Relaxed structures: Ni2FeTaO6

In Ni2FeTaO6, one O atom in 24 (site 1 of 2) was replaced by N, P or S. All runs used one cell of 40 atoms, in which the atoms and the lattice relaxed.

Ni2FeTaO6 (R3), spin-polarized, relaxed in HSE06:
{"group": "R3", "cell": {"a": 5.086, "c": 13.957}, "sites": [["Fe", "3a", 0, 0, 0.7071], ["Ni", "3a", 0, 0, 0.0008], ["Ni", "3a", 0, 0, 0.5], ["O", "9b", 0.0321, 0.347, 0.2676], ["O", "9b", 0.0372, 0.6811, 0.7694], ["Ta", "3a", 0, 0, 0.2029]]}

N substituting for O (site 1 of 2) in Ni2FeTaO6 (R3), 1 in 24, spin-polarized, relaxed in r2SCAN:
40
Lattice="-5.0488 -2.8884 4.6426 -5.0731 2.9171 -4.6511 0.0125 -5.8441 -4.6709" pbc="T T T"
Ni -5.06 -0.051 -6.975
O -4.296 -4.457 -6.112
O -6.774 -2.767 -6.08
O -4.127 -1.579 -6.042
Fe -5.102 -2.979 -5.17
Ni -5.053 -5.801 -4.685
N -5.826 -4.167 -3.851
O -8.306 -5.879 -3.758
O -3.249 -5.894 -3.745
O -0.827 -4.263 -3.74
O -8.551 -2.965 -3.727
O -3.441 -2.952 -3.746
O -5.814 -1.491 -3.746
O -3.368 0.126 -3.736
O -6.022 1.411 -3.724
Ta -7.522 -4.351 -2.878
Ta -2.524 -4.364 -2.847
Ta -5.058 0.009 -2.833
Ni -5.09 -2.944 -2.408
O -6.742 -5.66 -1.474
O -4.298 -7.384 -1.449
O -4.068 -4.408 -1.445
O -6.877 -2.995 -1.446
O -1.79 -3.013 -1.43
O -9.322 -1.306 -1.434
O -4.263 -1.316 -1.439
O -6.609 -0.026 -1.443
O -1.551 -0.038 -1.425
Fe -5.035 -5.833 -0.574
Fe -2.547 -1.454 -0.573
Fe -7.6 -1.425 -0.572
Ni -7.583 -4.344 -0.062
Ni -2.526 -4.361 -0.032
O -5.787 -4.427 0.907
O -3.365 -2.775 0.918
O -6.003 -1.497 0.913
Ta -5.062 -2.908 1.811
Ni -7.577 -1.417 2.289
Ni -2.518 -1.439 2.306
Ni -5.043 -2.89 4.626

N substituting for O (site 1 of 2) in Ni2FeTaO6 (R3), 1 in 24, spin-polarized, relaxed in PBEsol:
40
Lattice="-4.9807 -2.8424 4.6577 -4.9972 2.868 -4.6596 0.0139 -5.7703 -4.6965" pbc="T T T"
Ni -4.988 -0.07 -7.034
O -4.189 -4.403 -6.136
O -6.687 -2.769 -6.097
O -4.077 -1.549 -6.048
Fe -5.014 -2.974 -5.161
Ni -4.99 -5.685 -4.729
N -5.736 -4.109 -3.867
O -8.224 -5.808 -3.767
O -3.244 -5.824 -3.762
O -0.788 -4.245 -3.753
O -3.387 -2.888 -3.769
O -5.774 -1.477 -3.754
O -8.424 -2.9 -3.729
O -3.287 0.093 -3.743
O -5.922 1.418 -3.722
Ta -7.424 -4.303 -2.85
Ta -2.482 -4.316 -2.838
Ta -4.976 -0.009 -2.824
Ni -5.023 -2.91 -2.468
O -4.193 -7.288 -1.461
O -6.656 -5.627 -1.468
O -4.042 -4.32 -1.46
O -6.737 -2.95 -1.451
O -1.736 -2.971 -1.436
O -9.206 -1.333 -1.429
O -4.222 -1.338 -1.445
O -6.53 0.015 -1.43
O -1.548 -0.009 -1.423
Fe -4.953 -5.765 -0.562
Fe -7.49 -1.404 -0.557
Fe -2.516 -1.438 -0.559
Ni -7.467 -4.283 -0.096
Ni -2.501 -4.307 -0.072
O -5.742 -4.374 0.917
O -3.292 -2.763 0.928
O -5.902 -1.433 0.922
Ta -4.994 -2.866 1.832
Ni -7.467 -1.395 2.258
Ni -2.477 -1.41 2.272
Ni -4.974 -2.848 4.607

P substituting for O (site 1 of 2) in Ni2FeTaO6 (R3), 1 in 24, spin-polarized, relaxed in r2SCAN:
40
Lattice="-5.1911 -2.9261 4.7663 -5.0709 2.9296 -4.6341 0.063 -5.8868 -4.7193" pbc="T T T"
O -4.249 -4.528 -6.159
O -6.798 -2.783 -6.064
O -4.169 -1.442 -5.941
Fe -5.059 -3.054 -5.191
O -3.167 -5.974 -3.765
O -0.796 -4.28 -3.754
P -5.866 -4.421 -3.679
O -8.676 -2.952 -3.679
O -3.385 -2.976 -3.728
O -5.841 -1.537 -3.668
O -3.371 0.126 -3.725
O -6.036 1.392 -3.708
O -8.472 -5.939 -3.643
Ta -2.487 -4.418 -2.847
Ta -5.059 -0.01 -2.822
Ta -8.063 -4.392 -2.614
Ni -0.044 -2.874 -2.368
Ni -5.113 -2.946 -2.282
Ni -7.631 1.462 -2.275
O -1.52 -0.038 -1.461
O -4.369 -7.42 -1.427
O -6.893 -5.7 -1.388
O -4.097 -4.45 -1.419
O -6.992 -3.039 -1.361
O -1.796 -3.046 -1.416
O -4.22 -1.336 -1.426
O -6.641 -0.086 -1.404
O -9.427 -1.296 -1.313
Fe -5.141 -5.843 -0.559
Fe -2.488 -1.452 -0.573
Fe -7.659 -1.459 -0.506
Ni -2.555 -4.403 -0.003
Ni -5.008 -0.149 -0.019
Ni -7.668 -4.371 0.121
O -5.873 -4.442 1.001
O -3.431 -2.82 0.979
O -6.122 -1.572 0.961
Ta -5.098 -2.904 1.895
Ni -7.711 -1.463 2.399
Ni -5.216 -2.917 4.715

P substituting for O (site 1 of 2) in Ni2FeTaO6 (R3), 1 in 24, spin-polarized, relaxed in PBEsol:
40
Lattice="-5.1246 -2.9021 4.7835 -4.9727 2.8833 -4.6282 0.0598 -5.8051 -4.7185" pbc="T T T"
O -4.154 -4.462 -6.121
O -6.685 -2.787 -6.053
O -4.137 -1.403 -5.913
Fe -4.984 -2.995 -5.148
P -5.788 -4.357 -3.77
O -0.774 -4.25 -3.759
O -3.194 -5.891 -3.742
O -8.494 -2.907 -3.653
O -3.367 -2.905 -3.74
O -3.275 0.093 -3.717
O -5.931 1.398 -3.676
O -8.365 -5.893 -3.613
O -5.783 -1.524 -3.638
Ta -2.455 -4.358 -2.816
Ta -4.95 -0.016 -2.784
Ta -7.946 -4.366 -2.541
Ni -5.007 -2.947 -2.355
O -1.511 -0.004 -1.456
O -4.26 -7.335 -1.39
O -6.807 -5.674 -1.373
O -4.062 -4.379 -1.423
O -6.813 -3.037 -1.376
O -1.746 -3.006 -1.419
O -4.163 -1.35 -1.404
O -9.293 -1.335 -1.279
O -6.529 -0.062 -1.337
Fe -2.436 -1.435 -0.55
Fe -5.062 -5.78 -0.518
Fe -7.52 -1.479 -0.484
Ni -2.532 -4.351 -0.018
Ni -4.94 -0.139 -0.037
Ni -7.544 -4.334 0.107
O -5.817 -4.4 1.021
O -3.353 -2.824 1.001
O -6.015 -1.509 1
Ta -5.017 -2.873 1.94
Ni -2.533 -1.459 2.341
Ni -5.155 -5.749 2.367
Ni -7.605 -1.46 2.388
Ni -5.151 -2.895 4.711

P substituting for O (site 1 of 2) in Ni2FeTaO6 (R3), 1 in 24, spin-polarized, relaxed in HSE06:
40
Lattice="-5.2253 -2.9424 4.7654 -5.0915 2.9324 -4.6276 0.058 -5.9266 -4.7287" pbc="T T T"
O -4.306 -4.565 -6.185
O -6.803 -2.833 -6.06
O -4.16 -1.479 -5.957
Fe -5.077 -3.064 -5.249
Ni -7.657 -1.507 -4.623
O -3.178 -6.005 -3.77
O -3.389 -3.026 -3.761
O -0.822 -4.3 -3.743
O -8.728 -3.02 -3.681
O -5.847 -1.537 -3.688
O -3.408 0.134 -3.726
O -6.085 1.368 -3.721
O -8.532 -5.985 -3.641
P -5.878 -4.466 -3.626
Ta -2.528 -4.44 -2.856
Ta -5.094 -0.018 -2.831
Ta -8.084 -4.448 -2.635
Ni -0.056 -2.888 -2.352
Ni -7.675 1.455 -2.256
Ni -5.156 -2.928 -2.229
O -1.523 -0.065 -1.466
O -4.433 -7.47 -1.44
O -6.912 -5.727 -1.399
O -4.079 -4.518 -1.398
O -1.833 -3.072 -1.427
O -4.225 -1.326 -1.43
O -6.668 -0.122 -1.418
O -7.076 -3.056 -1.345
O -9.475 -1.296 -1.318
Fe -5.164 -5.885 -0.56
Fe -2.497 -1.47 -0.572
Fe -7.709 -1.476 -0.507
Ni -5.044 -0.168 -0.033
Ni -0.038 0.012 -0.04
Ni -7.71 -4.395 0.13
O -5.883 -4.468 0.992
O -3.476 -2.816 0.975
O -6.172 -1.605 0.96
Ta -5.137 -2.925 1.892
Ni -7.759 -1.483 2.414

S substituting for O (site 1 of 2) in Ni2FeTaO6 (R3), 1 in 24, spin-polarized, relaxed in r2SCAN:
40
Lattice="-5.1705 -2.9355 4.7675 -5.0713 2.9329 -4.6621 0.0471 -5.8905 -4.7285" pbc="T T T"
O -4.277 -4.53 -6.186
O -6.804 -2.802 -6.132
O -4.156 -1.455 -6.016
Fe -5.085 -3.004 -5.316
O -3.194 -5.972 -3.785
O -0.821 -4.284 -3.758
O -8.464 -5.943 -3.653
S -5.861 -4.428 -3.707
O -8.664 -2.976 -3.681
O -3.418 -2.969 -3.727
O -5.835 -1.518 -3.713
O -3.376 0.13 -3.746
O -6.037 1.401 -3.74
Ta -2.523 -4.413 -2.871
Ta -5.072 -0.006 -2.858
Ta -7.958 -4.406 -2.645
Ni -0.038 -2.882 -2.388
Ni -5.082 -2.924 -2.279
O -1.523 -0.039 -1.462
O -4.371 -7.428 -1.433
O -4.069 -4.459 -1.388
O -1.793 -3.055 -1.429
O -6.967 -3.045 -1.361
O -4.211 -1.342 -1.448
O -6.636 -0.097 -1.431
O -6.916 -5.738 -1.327
O -9.409 -1.301 -1.338
Fe -5.138 -5.851 -0.569
Fe -2.482 -1.465 -0.583
Fe -7.653 -1.465 -0.516
Ni -5.017 -0.173 -0.062
Ni -2.554 -4.418 -0.003
Ni -7.66 -4.388 0.114
O -5.862 -4.452 1.001
O -3.423 -2.822 0.976
O -6.111 -1.587 0.957
Ta -5.094 -2.916 1.894
Ni -2.565 -1.476 2.347
Ni -7.696 -1.471 2.4
Ni -5.191 -2.915 4.724

S substituting for O (site 1 of 2) in Ni2FeTaO6 (R3), 1 in 24, spin-polarized, relaxed in PBEsol:
40
Lattice="-5.0946 -2.8914 4.7822 -4.9932 2.8868 -4.6737 0.0465 -5.8111 -4.7487" pbc="T T T"
O -4.167 -4.47 -6.197
O -6.729 -2.801 -6.144
O -4.134 -1.415 -5.994
Fe -5.012 -2.999 -5.304
O -3.184 -5.896 -3.791
O -0.781 -4.253 -3.774
O -3.295 0.101 -3.75
O -8.355 -5.873 -3.677
S -5.766 -4.381 -3.698
O -8.514 -2.895 -3.699
O -3.366 -2.892 -3.738
O -5.793 -1.518 -3.7
O -5.927 1.413 -3.736
Ta -2.478 -4.35 -2.861
Ta -4.991 -0.02 -2.842
Ta -7.882 -4.348 -2.627
Ni -5 -2.888 -2.342
O -1.517 -0.008 -1.467
O -4.267 -7.322 -1.439
O -4.039 -4.356 -1.406
O -6.815 -3.012 -1.388
O -1.73 -3.016 -1.433
O -4.161 -1.35 -1.448
O -6.553 -0.058 -1.418
O -6.834 -5.69 -1.343
O -9.277 -1.321 -1.333
Fe -5.067 -5.769 -0.558
Fe -2.443 -1.443 -0.565
Fe -7.522 -1.459 -0.501
Ni -4.954 -0.152 -0.08
Ni -2.521 -4.356 -0.04
Ni -7.542 -4.326 0.075
O -5.808 -4.393 1.006
O -3.339 -2.814 0.978
O -6.009 -1.531 0.964
Ta -5.005 -2.873 1.923
Ni -5.116 -5.742 2.344
Ni -2.527 -1.456 2.311
Ni -7.58 -1.449 2.367
Ni -5.113 -2.872 4.703

S substituting for O (site 1 of 2) in Ni2FeTaO6 (R3), 1 in 24, spin-polarized, relaxed in HSE06:
40
Lattice="-5.202 -2.9524 4.7644 -5.094 2.9472 -4.6517 0.0494 -5.9141 -4.717" pbc="T T T"
O -4.323 -4.546 -6.179
O -6.82 -2.797 -6.119
O -4.161 -1.477 -6.022
Fe -5.105 -3.002 -5.303
Ni -7.657 -1.493 -4.64
Ni -2.5 -1.457 -4.625
O -3.189 -5.995 -3.778
S -5.89 -4.437 -3.697
O -0.842 -4.286 -3.749
O -8.717 -3.019 -3.668
O -3.437 -3.005 -3.726
O -5.838 -1.517 -3.709
O -3.41 0.146 -3.742
O -6.077 1.386 -3.741
O -8.488 -5.962 -3.64
Ta -2.539 -4.433 -2.863
Ta -5.098 0.001 -2.849
Ta -7.987 -4.428 -2.635
Ni -0.048 -2.888 -2.367
Ni -7.675 1.464 -2.288
Ni -5.105 -2.931 -2.24
O -1.52 -0.061 -1.462
O -4.423 -7.459 -1.427
O -4.074 -4.503 -1.381
O -7.033 -3.059 -1.351
O -1.826 -3.067 -1.427
O -4.221 -1.33 -1.446
O -6.659 -0.12 -1.43
O -6.942 -5.742 -1.321
O -9.448 -1.288 -1.335
Fe -5.165 -5.874 -0.561
Fe -2.49 -1.472 -0.577
Fe -7.696 -1.472 -0.51
Ni -5.039 -0.185 -0.051
Ni -5.174 -8.844 0.016
O -5.872 -4.471 0.997
O -3.462 -2.818 0.98
O -6.154 -1.617 0.956
Ta -5.126 -2.931 1.897
Ni -7.74 -1.483 2.419
